Relaxed structures: C22H14

Hydrostatic pressure was applied to C22H14. The atoms and the lattice relaxed at each pressure.

C22H14 (P-1), relaxed in HSE06+D3 (VASP) (doubtful: two programs disagree under rVV10):
{"group": "P-1", "cell": {"a": 6.145, "b": 7.804, "c": 14.479, "alpha": 76.51, "beta": 87.53, "gamma": 84.9}, "sites": [["C", "2i", 0.0344, 0.9467, 0.0992], ["C", "2i", 0.0516, 0.2924, 0.3041], ["C", "2i", 0.0607, 0.2652, 0.6433], ["C", "2i", 0.0625, 0.8911, 0.1979], ["C", "2i", 0.0878, 0.2067, 0.7435], ["C", "2i", 0.0947, 0.1739, 0.3872], ["C", "2i", 0.1573, 0.0989, 0.9416], ["C", "2i", 0.1732, 0.4429, 0.1444], ["C", "2i", 0.186, 0.0445, 0.0394], ["C", "2i", 0.2112, 0.3608, 0.5873], ["C", "2i", 0.213, 0.3221, 0.2295], ["C", "2i", 0.2797, 0.2516, 0.7841], ["C", "2i", 0.2951, 0.596, 0.9857], ["C", "2i", 0.3025, 0.0763, 0.4019], ["C", "2i", 0.3094, 0.1976, 0.881], ["C", "2i", 0.3337, 0.4732, 0.0715], ["C", "2i", 0.3994, 0.4061, 0.6276], ["C", "2i", 0.4172, 0.7489, 0.8269], ["C", "2i", 0.424, 0.2236, 0.2444], ["C", "2i", 0.4324, 0.3533, 0.7225], ["C", "2i", 0.4552, 0.6258, 0.9138], ["C", "2i", 0.4615, 0.1004, 0.3331], ["H", "2i", 0.015, 0.5171, 0.1335], ["H", "2i", 0.0293, 0.8467, 0.5567], ["H", "2i", 0.084, 0.7685, 0.3866], ["H", "2i", 0.1061, 0.6332, 0.707], ["H", "2i", 0.1371, 0.6703, 0.9748], ["H", "2i", 0.1872, 0.4038, 0.5114], ["H", "2i", 0.2058, 0.9257, 0.2284], ["H", "2i", 0.2591, 0.8231, 0.8159], ["H", "2i", 0.3295, 0.079, 0.0698], ["H", "2i", 0.3332, 0.9819, 0.4688], ["H", "2i", 0.3807, 0.9743, 0.6558], ["H", "2i", 0.4249, 0.6117, 0.2469], ["H", "2i", 0.4529, 0.2321, 0.9114], ["H", "2i", 0.484, 0.5148, 0.4176]]}

C22H14 (P-1), relaxed in rVV10 (VASP) (doubtful: two programs disagree under rVV10):
{"group": "P-1", "cell": {"a": 6.146, "b": 7.551, "c": 14.288, "alpha": 77.48, "beta": 88.08, "gamma": 84.49}, "sites": [["C", "2i", 0.0356, 0.9449, 0.1011], ["C", "2i", 0.0455, 0.2902, 0.3057], ["C", "2i", 0.0599, 0.271, 0.6381], ["C", "2i", 0.0647, 0.8875, 0.2013], ["C", "2i", 0.0878, 0.2111, 0.7397], ["C", "2i", 0.0898, 0.1697, 0.391], ["C", "2i", 0.1596, 0.0998, 0.9415], ["C", "2i", 0.1684, 0.4429, 0.1442], ["C", "2i", 0.1891, 0.0434, 0.0412], ["C", "2i", 0.2087, 0.3194, 0.2312], ["C", "2i", 0.2131, 0.3675, 0.5819], ["C", "2i", 0.2827, 0.2551, 0.7821], ["C", "2i", 0.2919, 0.5986, 0.984], ["C", "2i", 0.2999, 0.0698, 0.4074], ["C", "2i", 0.3134, 0.199, 0.8809], ["C", "2i", 0.3309, 0.4731, 0.0714], ["C", "2i", 0.4033, 0.412, 0.6238], ["C", "2i", 0.4157, 0.7542, 0.8237], ["C", "2i", 0.4231, 0.2183, 0.2479], ["C", "2i", 0.4371, 0.3573, 0.7207], ["C", "2i", 0.4543, 0.6287, 0.912], ["C", "2i", 0.4615, 0.0934, 0.3382], ["H", "2i", 0.0081, 0.5189, 0.132], ["H", "2i", 0.0355, 0.8498, 0.5528], ["H", "2i", 0.0865, 0.762, 0.3932], ["H", "2i", 0.1144, 0.6336, 0.7067], ["H", "2i", 0.1315, 0.6746, 0.9718], ["H", "2i", 0.1883, 0.4115, 0.5048], ["H", "2i", 0.21, 0.9211, 0.2332], ["H", "2i", 0.2552, 0.83, 0.8113], ["H", "2i", 0.3316, 0.9743, 0.4755], ["H", "2i", 0.3347, 0.0769, 0.0728], ["H", "2i", 0.3785, 0.9832, 0.6494], ["H", "2i", 0.418, 0.6088, 0.2474], ["H", "2i", 0.459, 0.2324, 0.9126], ["H", "2i", 0.4789, 0.5081, 0.4213]]}

C22H14 (P-1), relaxed in r2SCAN+D4 (our DFT code):
{"group": "P-1", "cell": {"a": 6.209, "b": 7.583, "c": 14.32, "alpha": 77.41, "beta": 87.72, "gamma": 84.61}, "sites": [["C", "2i", 0.0349, 0.9445, 0.1], ["C", "2i", 0.0532, 0.2887, 0.3041], ["C", "2i", 0.0601, 0.2706, 0.6414], ["C", "2i", 0.0632, 0.8869, 0.1993], ["C", "2i", 0.0873, 0.2109, 0.7421], ["C", "2i", 0.0968, 0.1691, 0.3884], ["C", "2i", 0.1572, 0.0993, 0.9418], ["C", "2i", 0.1738, 0.4409, 0.1438], ["C", "2i", 0.186, 0.0427, 0.0404], ["C", "2i", 0.2109, 0.3664, 0.5854], ["C", "2i", 0.2138, 0.3185, 0.2298], ["C", "2i", 0.2788, 0.2545, 0.7838], ["C", "2i", 0.2951, 0.5966, 0.9848], ["C", "2i", 0.3036, 0.0709, 0.4039], ["C", "2i", 0.3087, 0.1983, 0.8816], ["C", "2i", 0.3337, 0.472, 0.0712], ["C", "2i", 0.398, 0.4104, 0.6266], ["C", "2i", 0.4166, 0.7521, 0.8257], ["C", "2i", 0.4247, 0.2193, 0.2456], ["C", "2i", 0.4309, 0.3561, 0.7225], ["C", "2i", 0.4548, 0.6275, 0.913], ["C", "2i", 0.4625, 0.0952, 0.3349], ["H", "2i", 0.016, 0.5156, 0.1322], ["H", "2i", 0.0263, 0.8511, 0.5555], ["H", "2i", 0.084, 0.7621, 0.3893], ["H", "2i", 0.104, 0.6361, 0.7077], ["H", "2i", 0.1372, 0.6712, 0.9731], ["H", "2i", 0.187, 0.4101, 0.509], ["H", "2i", 0.2062, 0.9202, 0.2306], ["H", "2i", 0.2587, 0.8265, 0.8138], ["H", "2i", 0.3293, 0.0758, 0.0716], ["H", "2i", 0.3348, 0.9758, 0.4713], ["H", "2i", 0.38, 0.98, 0.6535], ["H", "2i", 0.4268, 0.6102, 0.2459], ["H", "2i", 0.452, 0.2314, 0.9127], ["H", "2i", 0.4857, 0.5104, 0.4184]]}

C22H14 (P-1), relaxed in SCAN+rVV10 (VASP):
{"group": "P-1", "cell": {"a": 6.163, "b": 7.474, "c": 14.223, "alpha": 77.83, "beta": 87.86, "gamma": 84.48}, "sites": [["C", "2i", 0.0342, 0.9453, 0.1007], ["C", "2i", 0.0468, 0.2908, 0.3042], ["C", "2i", 0.0622, 0.8873, 0.2005], ["C", "2i", 0.0628, 0.2713, 0.6401], ["C", "2i", 0.0898, 0.2108, 0.7412], ["C", "2i", 0.0907, 0.171, 0.3891], ["C", "2i", 0.1589, 0.0989, 0.9419], ["C", "2i", 0.1695, 0.4427, 0.1434], ["C", "2i", 0.1871, 0.0433, 0.0412], ["C", "2i", 0.209, 0.3198, 0.2299], ["C", "2i", 0.2152, 0.3677, 0.5846], ["C", "2i", 0.2829, 0.254, 0.7836], ["C", "2i", 0.2937, 0.5983, 0.9841], ["C", "2i", 0.2994, 0.0717, 0.4054], ["C", "2i", 0.3123, 0.1976, 0.8819], ["C", "2i", 0.3315, 0.4729, 0.0709], ["C", "2i", 0.4038, 0.4116, 0.6266], ["C", "2i", 0.4181, 0.7532, 0.8247], ["C", "2i", 0.4215, 0.2193, 0.2465], ["C", "2i", 0.4366, 0.3561, 0.7229], ["C", "2i", 0.4556, 0.6282, 0.9126], ["C", "2i", 0.4596, 0.095, 0.3363], ["H", "2i", 0.0103, 0.5187, 0.1312], ["H", "2i", 0.0338, 0.8486, 0.5547], ["H", "2i", 0.0826, 0.761, 0.3914], ["H", "2i", 0.112, 0.6331, 0.708], ["H", "2i", 0.1345, 0.6742, 0.9719], ["H", "2i", 0.1913, 0.4124, 0.5078], ["H", "2i", 0.2064, 0.9206, 0.2324], ["H", "2i", 0.2587, 0.8289, 0.8122], ["H", "2i", 0.3308, 0.9767, 0.4734], ["H", "2i", 0.3315, 0.0767, 0.0729], ["H", "2i", 0.3812, 0.981, 0.6516], ["H", "2i", 0.4199, 0.6106, 0.2447], ["H", "2i", 0.4568, 0.2309, 0.9136], ["H", "2i", 0.4791, 0.508, 0.4182]]}

C22H14 (P-1), relaxed in vdW-DF-C09 (SIESTA) (doubtful: it relaxed to a cell whose proportions differ from the given one's by over 8%):
{"group": "P-1", "cell": {"a": 6.192, "b": 7.21, "c": 14.164, "alpha": 79.59, "beta": 88.48, "gamma": 83.83}, "sites": [["C", "2i", 0.0362, 0.9413, 0.1019], ["C", "2i", 0.0405, 0.2859, 0.3039], ["C", "2i", 0.0599, 0.28, 0.6368], ["C", "2i", 0.0666, 0.8812, 0.203], ["C", "2i", 0.0863, 0.1636, 0.3908], ["C", "2i", 0.0889, 0.2183, 0.7392], ["C", "2i", 0.1612, 0.1007, 0.9426], ["C", "2i", 0.1637, 0.4408, 0.1425], ["C", "2i", 0.1921, 0.0411, 0.0433], ["C", "2i", 0.2062, 0.3141, 0.2302], ["C", "2i", 0.2159, 0.3774, 0.581], ["C", "2i", 0.2855, 0.2603, 0.7835], ["C", "2i", 0.2881, 0.6014, 0.9829], ["C", "2i", 0.2999, 0.0619, 0.4085], ["C", "2i", 0.3173, 0.2012, 0.8836], ["C", "2i", 0.329, 0.4716, 0.0706], ["C", "2i", 0.4076, 0.4216, 0.625], ["C", "2i", 0.4126, 0.7612, 0.8231], ["C", "2i", 0.4233, 0.2112, 0.2481], ["C", "2i", 0.4416, 0.364, 0.7237], ["C", "2i", 0.4534, 0.6323, 0.9117], ["C", "2i", 0.4643, 0.0849, 0.3391], ["H", "2i", 0.0022, 0.4805, 0.8709], ["H", "2i", 0.0429, 0.8547, 0.5524], ["H", "2i", 0.0915, 0.7518, 0.3963], ["H", "2i", 0.1223, 0.68, 0.9695], ["H", "2i", 0.125, 0.6352, 0.7099], ["H", "2i", 0.1895, 0.4233, 0.5018], ["H", "2i", 0.2164, 0.9136, 0.237], ["H", "2i", 0.2466, 0.8393, 0.8094], ["H", "2i", 0.3344, 0.9633, 0.4786], ["H", "2i", 0.3426, 0.0728, 0.0771], ["H", "2i", 0.37, 0.9942, 0.6474], ["H", "2i", 0.4095, 0.6028, 0.2421], ["H", "2i", 0.4678, 0.233, 0.9173], ["H", "2i", 0.472, 0.4942, 0.4194]]}

C22H14 (P-1), at 0.5 GPa, relaxed in HSE06+D3 (VASP) (doubtful: two programs disagree under rVV10):
{"group": "P-1", "cell": {"a": 6.1, "b": 7.648, "c": 14.316, "alpha": 76.9, "beta": 87.71, "gamma": 84.72}, "sites": [["C", "2i", 0.035, 0.9458, 0.1001], ["C", "2i", 0.0472, 0.2904, 0.3053], ["C", "2i", 0.0605, 0.2686, 0.6404], ["C", "2i", 0.0636, 0.889, 0.1997], ["C", "2i", 0.0882, 0.2093, 0.7415], ["C", "2i", 0.0909, 0.171, 0.3894], ["C", "2i", 0.1588, 0.0993, 0.9414], ["C", "2i", 0.1699, 0.4422, 0.1446], ["C", "2i", 0.188, 0.0439, 0.0401], ["C", "2i", 0.2104, 0.3204, 0.2306], ["C", "2i", 0.2124, 0.3649, 0.5842], ["C", "2i", 0.282, 0.2538, 0.7829], ["C", "2i", 0.2929, 0.5971, 0.985], ["C", "2i", 0.3011, 0.0726, 0.405], ["C", "2i", 0.3124, 0.1987, 0.8806], ["C", "2i", 0.332, 0.4728, 0.0715], ["C", "2i", 0.4023, 0.4101, 0.6253], ["C", "2i", 0.4158, 0.7514, 0.8251], ["C", "2i", 0.4239, 0.221, 0.2463], ["C", "2i", 0.436, 0.3563, 0.7211], ["C", "2i", 0.4544, 0.6271, 0.9129], ["C", "2i", 0.462, 0.097, 0.3361], ["H", "2i", 0.0099, 0.517, 0.1331], ["H", "2i", 0.0347, 0.8496, 0.5546], ["H", "2i", 0.0858, 0.7646, 0.3902], ["H", "2i", 0.1124, 0.6344, 0.7065], ["H", "2i", 0.1329, 0.6719, 0.9736], ["H", "2i", 0.188, 0.4084, 0.5076], ["H", "2i", 0.2084, 0.9233, 0.2308], ["H", "2i", 0.256, 0.8264, 0.8135], ["H", "2i", 0.3325, 0.9773, 0.4725], ["H", "2i", 0.333, 0.0779, 0.0711], ["H", "2i", 0.3781, 0.978, 0.6522], ["H", "2i", 0.4198, 0.6089, 0.2478], ["H", "2i", 0.4575, 0.2329, 0.9115], ["H", "2i", 0.4804, 0.5096, 0.4199]]}

C22H14 (P-1), at 0.5 GPa, relaxed in rVV10 (our DFT code) (doubtful: two programs disagree under rVV10):
{"group": "P-1", "cell": {"a": 6.112, "b": 7.465, "c": 14.25, "alpha": 77.84, "beta": 87.85, "gamma": 84.55}, "sites": [["C", "2i", 0.0365, 0.9451, 0.1011], ["C", "2i", 0.0437, 0.2896, 0.3067], ["C", "2i", 0.0584, 0.2713, 0.6379], ["C", "2i", 0.0663, 0.888, 0.2013], ["C", "2i", 0.0874, 0.2107, 0.7394], ["C", "2i", 0.0885, 0.1693, 0.3921], ["C", "2i", 0.1603, 0.1, 0.9409], ["C", "2i", 0.1668, 0.4422, 0.145], ["C", "2i", 0.1905, 0.0437, 0.0405], ["C", "2i", 0.208, 0.3191, 0.2321], ["C", "2i", 0.2126, 0.3677, 0.5812], ["C", "2i", 0.2839, 0.2554, 0.7812], ["C", "2i", 0.2903, 0.5983, 0.9843], ["C", "2i", 0.3002, 0.0701, 0.4083], ["C", "2i", 0.3153, 0.1993, 0.88], ["C", "2i", 0.3301, 0.4729, 0.0718], ["C", "2i", 0.4044, 0.4123, 0.6225], ["C", "2i", 0.4139, 0.7535, 0.8235], ["C", "2i", 0.4241, 0.2183, 0.2485], ["C", "2i", 0.439, 0.3573, 0.7193], ["C", "2i", 0.4534, 0.6283, 0.9119], ["C", "2i", 0.4631, 0.0942, 0.3389], ["H", "2i", 0.0052, 0.5178, 0.133], ["H", "2i", 0.0377, 0.8505, 0.5516], ["H", "2i", 0.0898, 0.7615, 0.3929], ["H", "2i", 0.1175, 0.6347, 0.7055], ["H", "2i", 0.1286, 0.6739, 0.9723], ["H", "2i", 0.1869, 0.4119, 0.5041], ["H", "2i", 0.2131, 0.922, 0.2326], ["H", "2i", 0.2522, 0.829, 0.8112], ["H", "2i", 0.3324, 0.9744, 0.4765], ["H", "2i", 0.3375, 0.0776, 0.0718], ["H", "2i", 0.3754, 0.9817, 0.6489], ["H", "2i", 0.4145, 0.6088, 0.2492], ["H", "2i", 0.4625, 0.233, 0.9111], ["H", "2i", 0.4768, 0.5078, 0.4229]]}

C22H14 (P-1), at 0.5 GPa, relaxed in r2SCAN+D4 (our DFT code):
{"group": "P-1", "cell": {"a": 6.13, "b": 7.447, "c": 14.207, "alpha": 77.98, "beta": 87.57, "gamma": 84.59}, "sites": [["C", "2i", 0.0362, 0.9447, 0.1004], ["C", "2i", 0.0482, 0.2876, 0.306], ["C", "2i", 0.0577, 0.2717, 0.6397], ["C", "2i", 0.0658, 0.8871, 0.2001], ["C", "2i", 0.0866, 0.2113, 0.7407], ["C", "2i", 0.0928, 0.168, 0.3908], ["C", "2i", 0.1592, 0.0997, 0.9411], ["C", "2i", 0.1696, 0.4403, 0.1449], ["C", "2i", 0.1894, 0.0431, 0.0401], ["C", "2i", 0.2105, 0.3682, 0.5831], ["C", "2i", 0.2109, 0.3177, 0.2313], ["C", "2i", 0.2816, 0.255, 0.7821], ["C", "2i", 0.2918, 0.5967, 0.9849], ["C", "2i", 0.3031, 0.0703, 0.4064], ["C", "2i", 0.3127, 0.1988, 0.8802], ["C", "2i", 0.3317, 0.4718, 0.0718], ["C", "2i", 0.401, 0.4123, 0.6241], ["C", "2i", 0.4141, 0.7526, 0.8248], ["C", "2i", 0.4251, 0.2188, 0.2471], ["C", "2i", 0.4353, 0.3575, 0.7204], ["C", "2i", 0.4536, 0.6278, 0.9126], ["C", "2i", 0.4643, 0.0948, 0.3369], ["H", "2i", 0.0093, 0.515, 0.1334], ["H", "2i", 0.032, 0.8521, 0.5526], ["H", "2i", 0.0892, 0.7608, 0.3908], ["H", "2i", 0.1116, 0.6373, 0.7058], ["H", "2i", 0.1314, 0.6714, 0.9735], ["H", "2i", 0.185, 0.4128, 0.5065], ["H", "2i", 0.2113, 0.9207, 0.2312], ["H", "2i", 0.2536, 0.827, 0.8131], ["H", "2i", 0.3351, 0.0766, 0.071], ["H", "2i", 0.3352, 0.9752, 0.4741], ["H", "2i", 0.3755, 0.9801, 0.6515], ["H", "2i", 0.4199, 0.6087, 0.2483], ["H", "2i", 0.4586, 0.2322, 0.9111], ["H", "2i", 0.4816, 0.5072, 0.4211]]}

C22H14 (P-1), at 0.5 GPa, relaxed in SCAN+rVV10 (VASP):
{"group": "P-1", "cell": {"a": 6.108, "b": 7.351, "c": 14.117, "alpha": 78.55, "beta": 88.01, "gamma": 84.48}, "sites": [["C", "2i", 0.0355, 0.9448, 0.101], ["C", "2i", 0.0466, 0.2899, 0.3054], ["C", "2i", 0.0606, 0.2731, 0.6391], ["C", "2i", 0.0646, 0.887, 0.2012], ["C", "2i", 0.0886, 0.212, 0.7406], ["C", "2i", 0.0921, 0.17, 0.3905], ["C", "2i", 0.1602, 0.0992, 0.9419], ["C", "2i", 0.1682, 0.4418, 0.1442], ["C", "2i", 0.1895, 0.0432, 0.0415], ["C", "2i", 0.2098, 0.3189, 0.2309], ["C", "2i", 0.2145, 0.3699, 0.5837], ["C", "2i", 0.2842, 0.255, 0.7833], ["C", "2i", 0.2912, 0.5981, 0.9844], ["C", "2i", 0.3035, 0.0711, 0.4067], ["C", "2i", 0.315, 0.1983, 0.8819], ["C", "2i", 0.3307, 0.4724, 0.0713], ["C", "2i", 0.4056, 0.4137, 0.626], ["C", "2i", 0.4138, 0.7534, 0.8243], ["C", "2i", 0.4252, 0.2189, 0.2473], ["C", "2i", 0.4395, 0.3575, 0.7227], ["C", "2i", 0.4536, 0.6285, 0.9124], ["C", "2i", 0.4651, 0.095, 0.3375], ["H", "2i", 0.0069, 0.5175, 0.1321], ["H", "2i", 0.0332, 0.8497, 0.5529], ["H", "2i", 0.087, 0.7589, 0.3926], ["H", "2i", 0.1142, 0.6342, 0.7069], ["H", "2i", 0.13, 0.674, 0.9722], ["H", "2i", 0.1896, 0.4154, 0.5066], ["H", "2i", 0.2107, 0.9204, 0.2333], ["H", "2i", 0.2523, 0.8287, 0.812], ["H", "2i", 0.3356, 0.9753, 0.4748], ["H", "2i", 0.336, 0.0768, 0.0733], ["H", "2i", 0.3736, 0.981, 0.6505], ["H", "2i", 0.4151, 0.6095, 0.2446], ["H", "2i", 0.4615, 0.2315, 0.9138], ["H", "2i", 0.4762, 0.5053, 0.4187]]}

C22H14 (P-1), at 0.5 GPa, relaxed in vdW-DF-C09 (SIESTA) (doubtful: it relaxed to a cell whose proportions differ from the given one's by over 8%):
{"group": "P-1", "cell": {"a": 6.157, "b": 7.082, "c": 14.036, "alpha": 80.14, "beta": 88.49, "gamma": 83.76}, "sites": [["C", "2i", 0.0372, 0.9409, 0.1025], ["C", "2i", 0.0382, 0.2843, 0.3053], ["C", "2i", 0.0577, 0.2825, 0.6347], ["C", "2i", 0.0687, 0.8802, 0.2042], ["C", "2i", 0.0844, 0.1614, 0.3928], ["C", "2i", 0.0879, 0.2197, 0.7375], ["C", "2i", 0.1617, 0.4403, 0.1432], ["C", "2i", 0.1621, 0.101, 0.9421], ["C", "2i", 0.1941, 0.0408, 0.0434], ["C", "2i", 0.2051, 0.3129, 0.2315], ["C", "2i", 0.2148, 0.3805, 0.5785], ["C", "2i", 0.2863, 0.6017, 0.9828], ["C", "2i", 0.2866, 0.2612, 0.7819], ["C", "2i", 0.2997, 0.0595, 0.4108], ["C", "2i", 0.3193, 0.2015, 0.8826], ["C", "2i", 0.3281, 0.4715, 0.071], ["C", "2i", 0.4084, 0.4242, 0.6227], ["C", "2i", 0.4109, 0.7621, 0.822], ["C", "2i", 0.4238, 0.2099, 0.2496], ["C", "2i", 0.4435, 0.3652, 0.7218], ["C", "2i", 0.4526, 0.6328, 0.9111], ["C", "2i", 0.4655, 0.0833, 0.3411], ["H", "2i", 0.0055, 0.4809, 0.8703], ["H", "2i", 0.0458, 0.8571, 0.5502], ["H", "2i", 0.0956, 0.7484, 0.3985], ["H", "2i", 0.119, 0.6803, 0.9691], ["H", "2i", 0.1287, 0.6366, 0.7086], ["H", "2i", 0.1869, 0.4278, 0.499], ["H", "2i", 0.2203, 0.912, 0.2382], ["H", "2i", 0.2434, 0.8401, 0.808], ["H", "2i", 0.3345, 0.96, 0.4812], ["H", "2i", 0.3463, 0.072, 0.0772], ["H", "2i", 0.3673, 0.9959, 0.6451], ["H", "2i", 0.4057, 0.6024, 0.2438], ["H", "2i", 0.4706, 0.4905, 0.4218], ["H", "2i", 0.4715, 0.2327, 0.9164]]}

C22H14 (P-1), at 1 GPa, relaxed in HSE06+D3 (VASP):
{"group": "P-1", "cell": {"a": 6.069, "b": 7.512, "c": 14.198, "alpha": 77.32, "beta": 87.77, "gamma": 84.54}, "sites": [["C", "2i", 0.0358, 0.945, 0.1007], ["C", "2i", 0.0446, 0.289, 0.3063], ["C", "2i", 0.0592, 0.2714, 0.6385], ["C", "2i", 0.0652, 0.8875, 0.2008], ["C", "2i", 0.0877, 0.2109, 0.7401], ["C", "2i", 0.089, 0.1688, 0.391], ["C", "2i", 0.1598, 0.0997, 0.9411], ["C", "2i", 0.1676, 0.4417, 0.1449], ["C", "2i", 0.1897, 0.0435, 0.0404], ["C", "2i", 0.2088, 0.3189, 0.2314], ["C", "2i", 0.2122, 0.3682, 0.5821], ["C", "2i", 0.2831, 0.2551, 0.7819], ["C", "2i", 0.2911, 0.5977, 0.9846], ["C", "2i", 0.3009, 0.0701, 0.4072], ["C", "2i", 0.3142, 0.1992, 0.8801], ["C", "2i", 0.3308, 0.4725, 0.0716], ["C", "2i", 0.4035, 0.4133, 0.6237], ["C", "2i", 0.4145, 0.7532, 0.824], ["C", "2i", 0.4241, 0.2191, 0.2476], ["C", "2i", 0.4379, 0.3582, 0.7199], ["C", "2i", 0.4537, 0.6279, 0.9123], ["C", "2i", 0.463, 0.0946, 0.3381], ["H", "2i", 0.0062, 0.517, 0.1331], ["H", "2i", 0.0374, 0.8516, 0.5527], ["H", "2i", 0.0884, 0.7614, 0.3923], ["H", "2i", 0.1164, 0.6355, 0.7058], ["H", "2i", 0.1297, 0.6731, 0.9729], ["H", "2i", 0.187, 0.4124, 0.5051], ["H", "2i", 0.2113, 0.9215, 0.2321], ["H", "2i", 0.2532, 0.8287, 0.8121], ["H", "2i", 0.3329, 0.9742, 0.4752], ["H", "2i", 0.3361, 0.0773, 0.0716], ["H", "2i", 0.3757, 0.9809, 0.6498], ["H", "2i", 0.4168, 0.6072, 0.2485], ["H", "2i", 0.4606, 0.2331, 0.9113], ["H", "2i", 0.4788, 0.5055, 0.4215]]}

C22H14 (P-1), at 1 GPa, relaxed in rVV10 (VASP):
{"group": "P-1", "cell": {"a": 6.071, "b": 7.313, "c": 14.108, "alpha": 78.48, "beta": 87.97, "gamma": 84.42}, "sites": [["C", "2i", 0.0377, 0.9438, 0.1016], ["C", "2i", 0.0406, 0.2869, 0.3077], ["C", "2i", 0.0563, 0.2752, 0.6358], ["C", "2i", 0.0685, 0.8854, 0.2025], ["C", "2i", 0.0861, 0.1661, 0.3938], ["C", "2i", 0.0864, 0.2138, 0.7379], ["C", "2i", 0.1618, 0.1001, 0.9408], ["C", "2i", 0.1642, 0.4408, 0.1453], ["C", "2i", 0.1932, 0.0429, 0.041], ["C", "2i", 0.2063, 0.3167, 0.2329], ["C", "2i", 0.2121, 0.3723, 0.579], ["C", "2i", 0.2855, 0.2571, 0.7802], ["C", "2i", 0.288, 0.5987, 0.984], ["C", "2i", 0.3004, 0.0668, 0.4105], ["C", "2i", 0.3178, 0.1999, 0.8796], ["C", "2i", 0.3288, 0.472, 0.0719], ["C", "2i", 0.4063, 0.4161, 0.6208], ["C", "2i", 0.412, 0.7557, 0.8224], ["C", "2i", 0.4247, 0.2161, 0.2498], ["C", "2i", 0.4419, 0.3598, 0.7183], ["C", "2i", 0.4523, 0.6296, 0.9114], ["C", "2i", 0.4647, 0.0912, 0.3408], ["H", "2i", 0.0008, 0.5166, 0.133], ["H", "2i", 0.041, 0.8533, 0.5496], ["H", "2i", 0.0939, 0.7565, 0.3954], ["H", "2i", 0.1223, 0.6372, 0.7048], ["H", "2i", 0.1246, 0.6744, 0.9718], ["H", "2i", 0.1854, 0.4176, 0.5016], ["H", "2i", 0.2171, 0.9187, 0.2341], ["H", "2i", 0.2485, 0.8312, 0.8099], ["H", "2i", 0.3332, 0.9706, 0.4791], ["H", "2i", 0.3421, 0.0761, 0.0725], ["H", "2i", 0.372, 0.9848, 0.6465], ["H", "2i", 0.41, 0.6069, 0.2498], ["H", "2i", 0.4667, 0.2329, 0.9111], ["H", "2i", 0.4743, 0.5027, 0.4244]]}

C22H14 (P-1), at 1 GPa, relaxed in r2SCAN+D4 (our DFT code):
{"group": "P-1", "cell": {"a": 6.086, "b": 7.332, "c": 14.101, "alpha": 78.46, "beta": 87.61, "gamma": 84.6}, "sites": [["C", "2i", 0.0371, 0.9443, 0.1008], ["C", "2i", 0.0452, 0.2859, 0.3071], ["C", "2i", 0.0563, 0.2737, 0.6382], ["C", "2i", 0.0677, 0.8861, 0.2009], ["C", "2i", 0.0861, 0.2126, 0.7396], ["C", "2i", 0.0905, 0.1661, 0.3923], ["C", "2i", 0.1604, 0.0998, 0.9408], ["C", "2i", 0.1673, 0.4394, 0.1454], ["C", "2i", 0.1914, 0.0431, 0.0402], ["C", "2i", 0.2093, 0.3164, 0.2322], ["C", "2i", 0.2104, 0.3707, 0.5814], ["C", "2i", 0.283, 0.2563, 0.781], ["C", "2i", 0.2898, 0.5969, 0.9849], ["C", "2i", 0.303, 0.0684, 0.4081], ["C", "2i", 0.3152, 0.1994, 0.8797], ["C", "2i", 0.3305, 0.4711, 0.072], ["C", "2i", 0.4028, 0.4148, 0.6224], ["C", "2i", 0.4123, 0.7535, 0.824], ["C", "2i", 0.4258, 0.2175, 0.2482], ["C", "2i", 0.4381, 0.359, 0.7191], ["C", "2i", 0.4526, 0.6284, 0.9122], ["C", "2i", 0.4656, 0.0933, 0.3384], ["H", "2i", 0.0054, 0.5141, 0.1338], ["H", "2i", 0.0353, 0.8539, 0.5509], ["H", "2i", 0.0925, 0.7581, 0.3925], ["H", "2i", 0.1161, 0.639, 0.7049], ["H", "2i", 0.1279, 0.6716, 0.9733], ["H", "2i", 0.1841, 0.416, 0.5045], ["H", "2i", 0.2149, 0.9195, 0.2321], ["H", "2i", 0.2503, 0.8278, 0.8122], ["H", "2i", 0.3356, 0.973, 0.4762], ["H", "2i", 0.3389, 0.0764, 0.0712], ["H", "2i", 0.3726, 0.9815, 0.6497], ["H", "2i", 0.4156, 0.6073, 0.2493], ["H", "2i", 0.4626, 0.2326, 0.9107], ["H", "2i", 0.4791, 0.5038, 0.4228]]}

C22H14 (P-1), at 1 GPa, relaxed in SCAN+rVV10 (VASP):
{"group": "P-1", "cell": {"a": 6.064, "b": 7.225, "c": 14.043, "alpha": 78.72, "beta": 87.46, "gamma": 84.52}, "sites": [["C", "2i", 0.0372, 0.9433, 0.101], ["C", "2i", 0.0449, 0.2838, 0.3083], ["C", "2i", 0.0558, 0.2773, 0.6376], ["C", "2i", 0.068, 0.8845, 0.2012], ["C", "2i", 0.0863, 0.2153, 0.7391], ["C", "2i", 0.0915, 0.1643, 0.394], ["C", "2i", 0.1615, 0.1008, 0.9406], ["C", "2i", 0.1662, 0.4378, 0.146], ["C", "2i", 0.1923, 0.0431, 0.0403], ["C", "2i", 0.2092, 0.3139, 0.2329], ["C", "2i", 0.2105, 0.3743, 0.5801], ["C", "2i", 0.285, 0.2584, 0.7804], ["C", "2i", 0.2885, 0.5971, 0.9851], ["C", "2i", 0.3051, 0.0664, 0.4097], ["C", "2i", 0.3173, 0.2009, 0.8793], ["C", "2i", 0.33, 0.4706, 0.0723], ["C", "2i", 0.4045, 0.4184, 0.6209], ["C", "2i", 0.4106, 0.7554, 0.8238], ["C", "2i", 0.427, 0.2153, 0.2488], ["C", "2i", 0.4405, 0.362, 0.7178], ["C", "2i", 0.452, 0.6294, 0.9121], ["C", "2i", 0.4682, 0.0912, 0.3395], ["H", "2i", 0.003, 0.5128, 0.1345], ["H", "2i", 0.0348, 0.8555, 0.5488], ["H", "2i", 0.0948, 0.7543, 0.3927], ["H", "2i", 0.1179, 0.6412, 0.7038], ["H", "2i", 0.1253, 0.672, 0.9736], ["H", "2i", 0.1832, 0.4204, 0.503], ["H", "2i", 0.2165, 0.9176, 0.2324], ["H", "2i", 0.2471, 0.8297, 0.8119], ["H", "2i", 0.3381, 0.9707, 0.4783], ["H", "2i", 0.3408, 0.0762, 0.0714], ["H", "2i", 0.3685, 0.9838, 0.6486], ["H", "2i", 0.4117, 0.6045, 0.2509], ["H", "2i", 0.466, 0.2337, 0.9103], ["H", "2i", 0.4768, 0.4994, 0.4247]]}
